Relaxed structures: SnSi2CGe2

In SnSi2CGe2, one Ge atom in 8 (next to 3 Si and 1 Sn) was replaced by Sb or Bi. All runs used one cell of 24 atoms, in which the atoms and the lattice relaxed.

SnSi2CGe2 (P3m1), relaxed in PBEsol (GPAW):
{"group": "P3m1", "cell": {"a": 3.798, "c": 9.349}, "sites": [["C", "1c", "2/3", "1/3", 0.5625], ["Ge", "1a", 0, 0, 0.9176], ["Ge", "1b", "1/3", "2/3", 0.2653], ["Si", "1b", "1/3", "2/3", 0.0094], ["Si", "1c", "2/3", "1/3", 0.3597], ["Sn", "1a", 0, 0, 0.6355]]}

Sb substituting for Ge (next to 3 Si and 1 Sn) in SnSi2CGe2 (P3m1), 1 in 8, relaxed in PBEsol (GPAW):
{"group": "P3m1", "cell": {"a": 7.653, "c": 9.4}, "sites": [["C", "1b", "1/3", "2/3", 0.5655], ["C", "3d", 0.3368, 0.1684, 0.5613], ["Ge", "1c", "2/3", "1/3", 0.2657], ["Ge", "3d", 0.1672, 0.3345, 0.2708], ["Ge", "3d", 0.5018, 0.0036, 0.9149], ["Sb", "1a", 0, 0, 0.9153], ["Si", "1b", "1/3", "2/3", 0.3638], ["Si", "1c", "2/3", "1/3", 0.0114], ["Si", "3d", 0.1767, 0.3534, 0.0167], ["Si", "3d", 0.3351, 0.1676, 0.3589], ["Sn", "1a", 0, 0, 0.6126], ["Sn", "3d", 0.5002, 0.0005, 0.6325]]}

Sb substituting for Ge (next to 3 Si and 1 Sn) in SnSi2CGe2 (P3m1), 1 in 8, relaxed in LDA (CP2K):
{"group": "P3m1", "cell": {"a": 7.549, "c": 9.267}, "sites": [["C", "1b", "1/3", "2/3", 0.5651], ["C", "3d", 0.3356, 0.1678, 0.5603], ["Ge", "1c", "2/3", "1/3", 0.2654], ["Ge", "3d", 0.1674, 0.3348, 0.2707], ["Ge", "3d", 0.5018, 0.0036, 0.9153], ["Sb", "1a", 0, 0, 0.9165], ["Si", "1b", "1/3", "2/3", 0.363], ["Si", "1c", "2/3", "1/3", 0.0112], ["Si", "3d", 0.1776, 0.3552, 0.017], ["Si", "3d", 0.335, 0.1675, 0.3573], ["Sn", "1a", 0, 0, 0.6151], ["Sn", "3d", 0.5001, 0.0003, 0.6339]]}

Bi substituting for Ge (next to 3 Si and 1 Sn) in SnSi2CGe2 (P3m1), 1 in 8, relaxed in PBEsol (GPAW):
{"group": "P3m1", "cell": {"a": 7.673, "c": 9.439}, "sites": [["Bi", "1a", 0, 0, 0.9134], ["C", "1b", "1/3", "2/3", 0.5671], ["C", "3d", 0.338, 0.169, 0.5596], ["Ge", "1c", "2/3", "1/3", 0.2635], ["Ge", "3d", 0.1679, 0.3357, 0.2721], ["Ge", "3d", 0.5016, 0.0031, 0.9154], ["Si", "1b", "1/3", "2/3", 0.3665], ["Si", "1c", "2/3", "1/3", 0.0103], ["Si", "3d", 0.1801, 0.3601, 0.0194], ["Si", "3d", 0.3362, 0.1681, 0.3578], ["Sn", "1a", 0, 0, 0.6068], ["Sn", "3d", 0.5004, 0.0007, 0.6332]]}

Bi substituting for Ge (next to 3 Si and 1 Sn) in SnSi2CGe2 (P3m1), 1 in 8, relaxed in LDA (CP2K):
{"group": "P3m1", "cell": {"a": 7.567, "c": 9.303}, "sites": [["Bi", "1a", 0, 0, 0.9156], ["C", "1b", "1/3", "2/3", 0.5664], ["C", "3d", 0.3365, 0.1682, 0.5588], ["Ge", "1c", "2/3", "1/3", 0.2637], ["Ge", "3d", 0.1679, 0.3359, 0.2718], ["Ge", "3d", 0.5017, 0.0033, 0.9156], ["Si", "1b", "1/3", "2/3", 0.3654], ["Si", "1c", "2/3", "1/3", 0.0104], ["Si", "3d", 0.1809, 0.3618, 0.0194], ["Si", "3d", 0.3359, 0.1679, 0.3564], ["Sn", "1a", 0, 0, 0.6106], ["Sn", "3d", 0.5001, 0.0003, 0.6342]]}
